Monoclinic Cu4Cd2Si2Te3Se5 from first principles

Cu4Cd2Si2Te3Se5 was built from Cu2CdSnTe4 (I-42m) by rearranging the Cu and Sn atoms into a pattern of space group Aem2, then replacing Sn by Si, then replacing 62.5% of the Te by Se in an ordered pattern.

Structure relaxed by r2SCAN in our DFT code. Relaxed separately: PBEsol (our DFT code) and the machine-learned potential PET-MAD-S 1.6.

Computing times, on virtual CPUs of a shared AMD EPYC server
Method | k-points | One run
r2SCAN (our DFT code) | 4×4×4 | 2.2 min on 2 CPUs
r2SCAN (GPAW) | 4×4×4 | not given
PBEsol (our DFT code) | 4×4×4 | 2.9 min on 1 CPU
OFR2 (VASP) | 4×4×4 | not given
r2SCAN+SOC (our DFT code) | 4×4×4 | 2.1 min on 8 CPUs
HSE06 (VASP) | 3×3×2 | not given
PET-MAD-S 1.6 | n/a | under 1 s on 1 CPU
One run is the wall time to compute the 16-atom cell from scratch, at fixed geometry with those k-points, plus any analysis of its bands, orbitals and charges, which differs between methods.

The crystal is monoclinic (Cm). Its primitive cell in POSCAR format:
Cu4Cd2Si2Te3Se5
1.0
-2.9288 2.9553 5.8246
2.9553 -2.9288 5.8246
5.8127 5.8127 0.0266
Cu Si Cd Se Te
4 2 2 5 3
Direct
0.9974 0.4985 0.2462
0.4985 0.9974 0.2462
0.4966 0.4966 0.9769
0.9882 0.9882 0.5128
0.5212 0.0067 0.7501
0.0067 0.5212 0.7501
0.986 0.986 0.0199
0.4955 0.4955 0.5007
0.1386 0.5982 0.9855
0.6342 0.1003 0.5108
0.6486 0.6486 0.7603
0.5982 0.1386 0.9855
0.1003 0.6342 0.5108
0.128 0.128 0.277
0.6258 0.6258 0.2243
0.1361 0.1361 0.7428

Si has 3 Se at 2.30 to 2.43 and 1 Te at 2.61 Å.

Property | r2SCAN | PBEsol | PET-MAD-S 1.6
Formation energy (eV/atom) | −0.275 | −0.180 | −0.279
Volume per atom (Å³) | 24.90 | 24.18 | 24.89
Bulk modulus (GPa) | n/a | n/a | 51

It has no band gap in r2SCAN.

At 0 K, PET-MAD-S 1.6 finds no imaginary vibration at the zone centre. Its r2SCAN energy of mixing from Cu2CdSiTe4 and Cu2CdSiSe4 in the Aem2 structure is +13 meV/atom.